Computed properties of SrPtO3 (R-3)

The starting structure is a calculated one from the Open Quantum Materials Database.

Our DFT code relaxed the cell in r2SCAN, with our DFT code's soft PAW datasets, plane waves to 500 eV, Gaussian smearing of 0.02 eV. That geometry also served for the hybrid HSE06 (our DFT code) and the hybrid HSEsol+SOC (our DFT code). A copy was also relaxed with PBEsol (our DFT code).

Computing times, on virtual CPUs of a shared AMD EPYC server
Method | k-points | One run
r2SCAN (our DFT code) | 6×6×6 | 44 s on 1 CPU
r2SCAN (VASP) | 6×6×6 | not given
PBEsol (our DFT code) | 6×6×6 | 26 s on 1 CPU
SCAN+rVV10 (VASP) | 6×6×6 | not given
r2SCAN+D3(BJ) (our DFT code) | 6×6×6 | 29 s on 1 CPU
HSE06 (our DFT code) | 3×3×3 | 31 s on 1 CPU
HSEsol+SOC (our DFT code) | 3×3×3 | 1.7 min on 2 CPUs
One run is the wall time to compute the 10-atom cell from scratch, at fixed geometry with those k-points, plus any analysis of its bands, orbitals and charges, which differs between methods. Semilocal runs correct the energies, forces and stresses of HSE06 (our DFT code) and HSEsol+SOC (our DFT code) for a coarse k-mesh, and a single run's time leaves them out.

HSEsol is HSE06's screened hybrid on PBEsol in place of PBE. The HSE06 k-mesh is coarse, which can put its gap about 0.1 eV off.

data_SrPtO3
_symmetry_space_group_name_H-M 'R-3'
_symmetry_Int_Tables_number 148
_cell_length_a 5.542
_cell_length_b 5.542
_cell_length_c 15.875
_cell_angle_alpha 90
_cell_angle_beta 90
_cell_angle_gamma 120
loop_
_atom_site_label
_atom_site_fract_x
_atom_site_fract_y
_atom_site_fract_z
O1 0.037 0.3217 0.2653
Sr1 0 0 0.1355
Pt1 0 0 0.3369

Sr has 6 O at 2.34 to 2.67 Å; Pt has 6 O at 2.04 to 2.06 Å.

Property | r2SCAN | HSE06 | PBEsol | HSEsol+SOC
Band gap (eV) | 1.76 | 3.07 | 1.41 | 3.03
Formation energy (eV/atom) | −1.620 | n/a | −1.519 | n/a
Volume per atom (Å³) | 14.08 | n/a | 13.87 | n/a
Bulk modulus (GPa) | n/a | n/a | 133 | n/a
Harmonic-mean electron mass (m_e) | 3.440 | 3.057 | 3.423 | 2.940
Harmonic-mean hole mass (m_e) | 3.81 | 3.09 | 4.50 | 3.07
Shear modulus (GPa) | n/a | n/a | 36 | n/a

In r2SCAN the gap is nearly direct; the valence edge is mainly O p and Pt d; the conduction edge is mainly Pt d and O p. The machine-learned potential SevenNet-0 disagrees on the shear modulus, giving 14 GPa.

At 0 K, PBEsol finds no imaginary vibration at the zone centre, though the machine-learned potential SevenNet-0 finds it unstable, with imaginary vibration in a supercell of 80 atoms (down to 39i cm⁻¹).